Relaxed structures: Ti2Ni

In Ti2Ni, one Ti atom in 16 (6-fold site) was replaced by Nb or Hf. All runs used one cell of 24 atoms, in which the atoms and the lattice relaxed.

Ti2Ni (Fd-3m), relaxed in r2SCAN:
{"group": "Fd-3m", "origin": 2, "cell": {"a": 11.242}, "sites": [["Ni", "32e", 0.0331, 0.0331, 0.2169], ["Ti", "16c", 0, 0, 0], ["Ti", "48f", 0.0614, 0.375, 0.875]]}

Ti2Ni (Fd-3m), relaxed in r2SCAN+rVV10:
{"group": "Fd-3m", "origin": 2, "cell": {"a": 11.209}, "sites": [["Ni", "32e", 0.0336, 0.0336, 0.2164], ["Ti", "16c", 0, 0, 0], ["Ti", "48f", 0.0614, 0.375, 0.875]]}

Ti2Ni (Fd-3m), relaxed in HSE06:
{"group": "Fd-3m", "origin": 2, "cell": {"a": 11.23}, "sites": [["Ni", "32e", 0.0305, 0.0305, 0.2195], ["Ti", "16c", 0, 0, 0], ["Ti", "48f", 0.0601, 0.375, 0.875]]}

Nb substituting for Ti (6-fold site) in Ti2Ni (Fd-3m), 1 in 16, relaxed in r2SCAN:
{"group": "R-3m", "cell": {"a": 7.969, "c": 19.483}, "sites": [["Nb", "3b", 0, 0, 0.5], ["Ni", "6c", 0, 0, 0.286], ["Ni", "18h", 0.0854, 0.5427, 0.2634], ["Ti", "9e", 0, 0.5, 0], ["Ti", "18h", 0.0842, 0.5421, 0.8544], ["Ti", "18h", 0.0855, 0.5427, 0.6037]]}

Nb substituting for Ti (6-fold site) in Ti2Ni (Fd-3m), 1 in 16, relaxed in PBEsol:
{"group": "R-3m", "cell": {"a": 7.885, "c": 19.421}, "sites": [["Nb", "3a", 0, 0, 0], ["Ni", "6c", 0, 0, 0.211], ["Ni", "18h", 0.0912, 0.5456, 0.7645], ["Ti", "9d", 0, 0.5, 0.5], ["Ti", "18h", 0.0828, 0.5414, 0.355], ["Ti", "18h", 0.085, 0.5425, 0.1034]]}

Nb substituting for Ti (6-fold site) in Ti2Ni (Fd-3m), 1 in 16, relaxed in r2SCAN+rVV10:
{"group": "R-3m", "cell": {"a": 7.946, "c": 19.428}, "sites": [["Nb", "3b", 0, 0, 0.5], ["Ni", "6c", 0, 0, 0.2864], ["Ni", "18h", 0.0862, 0.5431, 0.2636], ["Ti", "9e", 0, 0.5, 0], ["Ti", "18h", 0.0842, 0.5421, 0.8545], ["Ti", "18h", 0.0855, 0.5427, 0.6036]]}

Nb substituting for Ti (6-fold site) in Ti2Ni (Fd-3m), 1 in 16, relaxed in HSE06:
{"group": "R-3m", "cell": {"a": 7.952, "c": 19.502}, "sites": [["Nb", "3a", 0, 0, 0], ["Ni", "6c", 0, 0, 0.2194], ["Ni", "18h", 0.0811, 0.5406, 0.7622], ["Ti", "9d", 0, 0.5, 0.5], ["Ti", "18h", 0.0859, 0.5429, 0.3536], ["Ti", "18h", 0.087, 0.5435, 0.1037]]}

Hf substituting for Ti (6-fold site) in Ti2Ni (Fd-3m), 1 in 16, relaxed in r2SCAN:
{"group": "R-3m", "cell": {"a": 8.065, "c": 19.245}, "sites": [["Hf", "3b", 0, 0, 0.5], ["Ni", "6c", 0, 0, 0.2883], ["Ni", "18h", 0.0744, 0.5372, 0.2634], ["Ti", "9e", 0, 0.5, 0], ["Ti", "18h", 0.0843, 0.5422, 0.6034], ["Ti", "18h", 0.0894, 0.5447, 0.8545]]}

Hf substituting for Ti (6-fold site) in Ti2Ni (Fd-3m), 1 in 16, relaxed in PBEsol:
{"group": "R-3m", "cell": {"a": 8.008, "c": 19.045}, "sites": [["Hf", "3b", 0, 0, 0.5], ["Ni", "6c", 0, 0, 0.2926], ["Ni", "18h", 0.0779, 0.5389, 0.2643], ["Ti", "9e", 0, 0.5, 0], ["Ti", "18h", 0.0837, 0.5418, 0.6032], ["Ti", "18h", 0.0892, 0.5446, 0.8552]]}

Hf substituting for Ti (6-fold site) in Ti2Ni (Fd-3m), 1 in 16, relaxed in r2SCAN+rVV10:
{"group": "R-3m", "cell": {"a": 8.041, "c": 19.196}, "sites": [["Hf", "3b", 0, 0, 0.5], ["Ni", "6c", 0, 0, 0.2886], ["Ni", "18h", 0.075, 0.5375, 0.2635], ["Ti", "9e", 0, 0.5, 0], ["Ti", "18h", 0.0843, 0.5422, 0.6034], ["Ti", "18h", 0.0894, 0.5447, 0.8546]]}

Hf substituting for Ti (6-fold site) in Ti2Ni (Fd-3m), 1 in 16, relaxed in HSE06:
{"group": "R-3m", "cell": {"a": 8.02, "c": 19.419}, "sites": [["Hf", "3b", 0, 0, 0.5], ["Ni", "6c", 0, 0, 0.2816], ["Ni", "18h", 0.0731, 0.5366, 0.2624], ["Ti", "9e", 0, 0.5, 0], ["Ti", "18h", 0.0859, 0.543, 0.6036], ["Ti", "18h", 0.091, 0.5455, 0.8537]]}
